Computed properties of Ca2CuIn (P4/mmm)

Ca2CuIn was derived from Ca2AgIn (P4/mmm) by replacing Ag by Cu.

How was it computed?
We optimised the atoms and lattice with plane-wave r2SCAN in our DFT code, keeping the symmetry. For comparison we relaxed it with PBEsol (our DFT code).

Computing times, on virtual CPUs of a shared AMD EPYC server
Method | k-points | One run
r2SCAN (our DFT code) | 10×10×4 | 19 s on 1 CPU
PBEsol (our DFT code) | 10×10×4 | 19 s on 1 CPU
LAK (VASP) | 10×10×4 | not given
r2SCAN-L (VASP) | 10×10×4 | not given
HSE06 (our DFT code) | 8×8×3 | 37 s on 2 CPUs
HSEsol (our DFT code) | 8×8×3 | 39 s on 2 CPUs
One run is the wall time to compute the 4-atom cell from scratch, at fixed geometry with those k-points, plus any analysis of its bands, orbitals and charges, which differs between methods.

A machine-learned potential finds that this structure, once disturbed, distorts and gains at least 8 meV per atom. The plasma energy is the unscreened one, from the bands' slopes on the Fermi surface, which was sampled on a fine grid of its own, and not on the k-mesh. It is not the plasmon's energy, which is shifted by transitions between bands. Among metals that have been measured, Drude fits to optical data mostly come within 10% of such values for simple and noble metals. They are up to about 40% lower for transition metals and their compounds, and lower still for strongly correlated ones. The mean over directions is a root mean square. The product ρλ of resistivity and mean free path follows from the Fermi surface alone, which was sampled on a fine grid of its own, and not on the k-mesh. It assumes one mean free path λ for all electrons, and gives neither ρ nor λ by itself. The smaller it is, the less resistivity a thin film's or wire's surfaces add. As a guide to real films it is rough: among metals that have been measured, fits to resistivity against thickness match it for some, and are larger for most, at times tenfold. The mean over directions is a harmonic one.

Where are the atoms?
data_Ca2CuIn
_symmetry_space_group_name_H-M 'P4/mmm'
_symmetry_Int_Tables_number 123
_cell_length_a 3.574
_cell_length_b 3.574
_cell_length_c 7.892
_cell_angle_alpha 90
_cell_angle_beta 90
_cell_angle_gamma 90
loop_
_atom_site_label
_atom_site_fract_x
_atom_site_fract_y
_atom_site_fract_z
Ca1 0 0 0.2253
Cu1 0.5 0.5 0
In1 0.5 0.5 0.5

What is known of its stability?
At 0 K, PBEsol finds no imaginary vibration at the zone centre, though the machine-learned potential PET-OMat-S finds it unstable, with imaginary vibration in a supercell of 16 atoms (down to 25i cm⁻¹).

What does the calculation predict?
Property | r2SCAN | PBEsol
Formation energy (eV/atom) | −0.270 | −0.238
Volume per atom (Å³) | 25.20 | 24.32
Drude plasma energy (mean over directions), in eV | 5.49 | 5.40
Resistivity times mean free path, ρλ (mean over directions), in 10⁻¹⁶ Ω m² | 12.2 | 11.9

It has no band gap in r2SCAN. It has none in HSE06 or HSEsol either.